Relaxed structures: TlO4Br

Films of TlO4Br with (001) faces were cut to different thicknesses. Each has the bulk's composition, and bare surfaces. The in-plane lattice was held at the bulk's, and all atoms relaxed.

TlO4Br (Pnma), relaxed in LDA (SIESTA):
{"group": "Pnma", "cell": {"a": 8.882, "b": 5.82, "c": 7.353}, "sites": [["Br", "4c", 0.0758, 0.25, 0.6838], ["O", "4c", 0.0809, 0.75, 0.4387], ["O", "4c", 0.227, 0.25, 0.5507], ["O", "8d", 0.082, 0.0195, 0.8184], ["Tl", "4c", 0.1763, 0.25, 0.1644]]}

The (001) surface of TlO4Br (Pnma), 3.8 Å film, relaxed in r2SCAN (VASP):
12
Lattice="9.1594 0 0 0 6.061 0 0 0 16.0785" pbc="T T F"
O 0.707 4.546 6.708
O 7.166 4.546 6.651
Tl 6.216 1.515 7.633
O 3.894 3.19 7.555
Br 8.502 4.546 7.587
O 3.894 5.901 7.555
Tl 1.636 1.515 8.445
O 8.474 3.19 8.523
Br 3.922 4.546 8.492
O 8.474 5.901 8.523
O 2.586 4.546 9.427
O 5.287 4.546 9.371

The (001) surface of TlO4Br (Pnma), 3.8 Å film, relaxed in PBEsol (VASP):
12
Lattice="9.1485 0 0 0 6.0422 0 0 0 16.0785" pbc="T T F"
O 0.692 4.532 6.609
O 7.122 4.532 6.625
Br 8.492 4.532 7.524
O 3.911 3.167 7.611
O 3.911 5.897 7.611
Tl 6.215 1.511 7.686
Tl 1.641 1.511 8.392
O 8.486 3.167 8.467
O 8.486 5.897 8.467
Br 3.918 4.532 8.555
O 2.547 4.532 9.453
O 5.267 4.532 9.47

The (001) surface of TlO4Br (Pnma), 3.8 Å film, relaxed in LDA (SIESTA):
12
Lattice="8.8699 0 0 0 5.8261 0 0 0 16.0785" pbc="T T F"
O 6.989 4.37 6.607
O 0.844 4.37 6.968
O 3.675 2.989 7.442
O 3.675 5.75 7.442
Tl 6.004 1.457 7.57
Br 8.234 4.37 7.694
Br 3.799 4.37 8.384
Tl 1.569 1.457 8.508
O 8.11 2.989 8.637
O 8.11 5.75 8.637
O 5.278 4.37 9.11
O 2.554 4.37 9.472

The (001) surface of TlO4Br (Pnma), 7.6 Å film, relaxed in r2SCAN (VASP):
24
Lattice="9.1594 0 0 0 6.061 0 0 0 19.8928" pbc="T T F"
O 7.224 4.546 6.518
O 0.751 4.546 6.805
Tl 6.184 1.515 7.559
O 3.847 3.2 7.598
Br 8.477 4.546 7.554
O 3.847 5.891 7.598
O 8.357 3.217 8.529
Br 3.918 4.546 8.521
O 8.357 5.874 8.529
Tl 1.602 1.515 8.749
O 5.315 4.546 9.37
O 2.644 4.546 9.557
O 6.516 1.515 10.336
O 3.845 1.515 10.523
Tl 7.557 4.546 11.144
O 0.802 0.187 11.364
Br 5.242 1.515 11.372
O 0.802 2.843 11.364
O 5.312 0.17 12.295
Br 0.683 1.515 12.339
O 5.312 2.861 12.295
Tl 2.976 4.546 12.334
O 8.408 1.515 13.088
O 1.936 1.515 13.375

The (001) surface of TlO4Br (Pnma), 7.6 Å film, relaxed in PBEsol (VASP):
24
Lattice="9.1485 0 0 0 6.0422 0 0 0 19.8928" pbc="T T F"
O 7.181 4.532 6.5
O 0.742 4.532 6.697
Br 8.477 4.532 7.495
Tl 6.175 1.511 7.613
O 3.838 3.176 7.576
O 3.838 5.887 7.576
O 8.387 3.196 8.485
Br 3.91 4.532 8.5
O 8.387 5.867 8.485
Tl 1.599 1.511 8.839
O 5.312 4.532 9.361
O 2.623 4.532 9.54
O 6.525 1.511 10.353
O 3.837 1.511 10.532
Tl 7.549 4.532 11.054
O 0.762 0.175 11.408
Br 5.239 1.511 11.392
O 0.762 2.846 11.408
O 5.311 0.155 12.317
O 5.311 2.866 12.317
Tl 2.973 4.532 12.28
Br 0.671 1.511 12.398
O 8.406 1.511 13.196
O 1.967 1.511 13.393

The (001) surface of TlO4Br (Pnma), 7.6 Å film, relaxed in LDA (SIESTA):
24
Lattice="8.8699 0 0 0 5.8261 0 0 0 19.8928" pbc="T T F"
O 6.948 4.37 6.626
O 0.819 4.37 6.921
Tl 6.002 1.457 7.638
O 3.715 3.006 7.597
O 3.715 5.734 7.597
Br 8.229 4.37 7.665
Br 3.777 4.37 8.541
O 8.099 3.024 8.665
O 8.099 5.715 8.665
Tl 1.565 1.457 8.787
O 5.182 4.37 9.43
O 2.461 4.37 9.569
O 6.409 1.457 10.323
O 3.688 1.457 10.463
Tl 7.305 4.37 11.106
O 0.771 0.111 11.228
O 0.771 2.802 11.228
Br 5.093 1.457 11.352
Br 0.641 1.457 12.227
O 5.155 0.092 12.295
O 5.155 2.821 12.295
Tl 2.868 4.37 12.255
O 8.051 1.457 12.972
O 1.922 1.457 13.267

The (001) surface of TlO4Br (Pnma), 11.4 Å film, relaxed in r2SCAN (VASP):
36
Lattice="9.1594 0 0 0 6.061 0 0 0 23.7071" pbc="T T F"
O 7.177 4.546 6.588
O 0.714 4.546 6.741
Tl 6.233 1.515 7.48
O 3.939 3.199 7.637
Br 8.481 4.546 7.564
O 3.939 5.892 7.637
O 8.403 3.212 8.533
O 8.403 5.879 8.533
Br 3.926 4.546 8.566
Tl 1.646 1.515 8.702
O 2.567 4.546 9.481
O 5.243 4.546 9.534
O 6.444 1.515 10.265
O 3.784 1.515 10.65
Tl 7.573 4.546 11.225
O 0.811 0.195 11.371
Br 5.243 1.515 11.377
O 0.811 2.836 11.371
O 5.391 0.195 12.336
Br 0.664 1.515 12.33
O 5.391 2.836 12.336
Tl 2.993 4.546 12.482
O 8.364 1.515 13.057
O 1.864 1.515 13.442
O 0.663 4.546 14.173
O 7.147 4.546 14.226
Tl 6.226 1.515 15.005
Br 8.506 4.546 15.141
O 3.823 3.212 15.175
O 3.823 5.879 15.175
O 8.519 3.199 16.07
Br 3.901 4.546 16.143
O 8.519 5.892 16.07
Tl 1.653 1.515 16.227
O 5.294 4.546 16.966
O 2.597 4.546 17.119

The (001) surface of TlO4Br (Pnma), 11.4 Å film, relaxed in PBEsol (VASP):
36
Lattice="9.1485 0 0 0 6.0422 0 0 0 23.7071" pbc="T T F"
O 7.176 4.532 6.527
O 0.739 4.532 6.689
Tl 6.21 1.511 7.517
Br 8.485 4.532 7.509
O 3.906 3.176 7.623
O 3.906 5.888 7.623
O 8.406 3.19 8.488
O 8.406 5.873 8.488
Br 3.931 4.532 8.557
Tl 1.641 1.511 8.737
O 2.603 4.532 9.53
O 5.298 4.532 9.471
O 6.448 1.511 10.277
O 3.765 1.511 10.617
Tl 7.537 4.532 11.167
O 0.779 0.179 11.37
Br 5.218 1.511 11.373
O 0.779 2.842 11.37
O 5.354 0.179 12.337
Br 0.644 1.511 12.335
O 5.354 2.842 12.337
Tl 2.963 4.532 12.54
O 8.339 1.511 13.09
O 1.873 1.511 13.43
O 0.724 4.532 14.236
O 7.177 4.532 14.177
Tl 6.216 1.511 14.97
Br 8.506 4.532 15.15
O 3.832 3.19 15.219
O 3.832 5.873 15.219
O 8.481 3.176 16.084
O 8.481 5.888 16.084
Tl 1.636 1.511 16.19
Br 3.91 4.532 16.198
O 5.313 4.532 17.018
O 2.601 4.532 17.18

The (001) surface of TlO4Br (Pnma), 11.4 Å film, relaxed in LDA (SIESTA):
36
Lattice="8.8699 0 0 0 5.8261 0 0 0 23.7071" pbc="T T F"
O 6.892 4.37 6.764
O 0.771 4.37 6.938
Tl 6.046 1.457 7.606
O 3.8 3.004 7.731
O 3.8 5.735 7.731
Br 8.219 4.37 7.751
O 8.125 3.017 8.742
Br 3.781 4.37 8.68
O 8.125 5.722 8.742
Tl 1.589 1.457 8.822
O 2.384 4.37 9.587
O 5.105 4.37 9.683
O 6.35 1.457 10.309
O 3.63 1.457 10.623
O 0.795 0.122 11.319
O 0.795 2.791 11.319
Tl 7.339 4.37 11.259
Br 5.094 1.457 11.398
Br 0.659 1.457 12.309
O 5.23 0.122 12.388
O 5.23 2.791 12.388
Tl 2.904 4.37 12.448
O 8.065 1.457 13.084
O 1.915 1.457 13.399
O 0.67 4.37 14.024
O 6.819 4.37 14.12
Tl 6.024 1.457 14.885
O 3.69 3.017 14.966
Br 8.216 4.37 15.027
O 3.69 5.722 14.966
O 8.235 3.004 15.976
Br 3.784 4.37 15.956
O 8.235 5.735 15.976
Tl 1.611 1.457 16.101
O 5.206 4.37 16.77
O 2.457 4.37 16.944
